Computed properties of CsRbLi4As2 (Pmm2)

The starting structure is a calculated one from the Open Quantum Materials Database.

Structure relaxed by HSE06 in our DFT code. Relaxed separately: r2SCAN (our DFT code), rVV10+SOC (our DFT code) and the machine-learned potential PET-MAD-S 1.6+D3(BJ).

Computing times, on virtual CPUs of a shared AMD EPYC server
Method | k-points | One run
HSE06 (our DFT code) | 5×4×4 | 83 s on 2 CPUs
r2SCAN (our DFT code) | 5×4×4 | 65 s on 1 CPU
rVV10+SOC (our DFT code) | 5×4×4 | 43 s on 2 CPUs
MVS (VASP) | 5×4×4 | not given
rSCAN (GPAW) | 5×4×4 | not given
DD-r2SCANH (our DFT code) | 3×2×2 | 64 s on 1 CPU
PET-MAD-S 1.6+D3(BJ) | n/a | under 1 s on 1 CPU
One run is the wall time to compute the 8-atom cell from scratch, at fixed geometry with those k-points, plus any analysis of its bands, orbitals and charges, which differs between methods. One run of DD-r2SCANH (our DFT code) leaves out the run for its permittivity.

Property | HSE06 | r2SCAN | rVV10+SOC | PET-MAD-S 1.6+D3(BJ)
Band gap (eV) | 1.24 | 1.04 | 0.49 | n/a
Formation energy (eV/atom) | −0.659 | −0.711 | −0.622 | −0.729
Volume per atom (Å³) | 26.04 | 26.11 | 26.16 | 25.20
Bulk modulus (GPa) | n/a | n/a | 20 | 20
Harmonic-mean electron mass (m_e) | n/a | 0.256 | 0.193 | n/a
Shear modulus (GPa) | n/a | n/a | 12 | 14
Debye temperature from elasticity (K) | n/a | n/a | 213 | 234

In HSE06 the gap is direct. The hybrid DD-r2SCANH in our DFT code disagrees on the band gap, giving 1.82 eV.

At 0 K, HSE06 finds no imaginary vibration at the zone centre.

The crystal is orthorhombic, Pmm2 (No. 25), with a = 4.472 Å, b = 7.034 Å, c = 6.623 Å. Its sites are Li 2g (0, 0.186, 0.518), 2h (1/2, 0.315, 0.676); As 1b (0, 1/2, 0.728), 1c (1/2, 0, 0.468); Rb 1d (1/2, 1/2, 0.193); Cs 1a (0, 0, 0.003).